HfZrTi2Cr8 (P3m1)

HfZrTi2Cr8 was modelled from HfZrTi2W8 (P3m1; itself made from ZrTiCr4 by substitution) by replacing W by Cr.

The geometry is from PBE (420 eV cutoff) under symmetry constraints. Single-point runs followed with r2SCAN+rVV10. Values from the machine-learned potential PET-OMat-S follow a separate relaxation.

Computing times, on virtual CPUs of a shared Intel Xeon (Granite Rapids) server
Method | k-points | One run
PBE | 7×7×4 | 2.2 min on 1 CPU
r2SCAN+rVV10 | 7×7×4 | 4.1 min on 2 CPUs
PET-OMat-S | n/a | under 1 s on 1 CPU
One run is the wall time to compute the 12-atom cell from scratch, at fixed geometry with those k-points, plus any analysis of its bands, orbitals and charges, which differs between methods.

The density of states is a broadened average over interpolated bands, and can be 20% or more from the value at the Fermi level itself. The properties listed below are for a state with no moment on Cr.

The crystal is trigonal (P3m1). Its primitive cell in fractional coordinates:
a, b, c = 4.98, 4.98, 7.959 Å; α, β, γ = 90°, 90°, 120°
Ti 0.6667 0.3333 0.4436
Ti 0 0 0.5561
Zr 0 0 0.9357
Hf 0.6667 0.3333 0.0653
Cr 0.3333 0.6667 0.4996
Cr 0.3333 0.6667 0.9998
Cr 0.1641 0.8359 0.2583
Cr 0.1641 0.3282 0.2583
Cr 0.6718 0.8359 0.2583
Cr 0.5026 0.4974 0.7416
Cr 0.5026 0.0053 0.7416
Cr 0.9947 0.4974 0.7416

At 0 K, PET-OMat-S finds no imaginary vibration in a supercell of 48 atoms.

Method | Formation energy (eV/atom) | Volume per atom (Å³) | Bulk modulus (GPa) | Density of states within 0.4 eV of E_F (states/eV per atom)
PBE | −0.064 | 14.25 | n/a | 0.85
PET-OMat-S | −0.071 | 14.19 | 182 | n/a
r2SCAN+rVV10 | n/a | n/a | n/a | 0.74

It has no band gap in PBE, and the states at the Fermi level are mainly Cr d.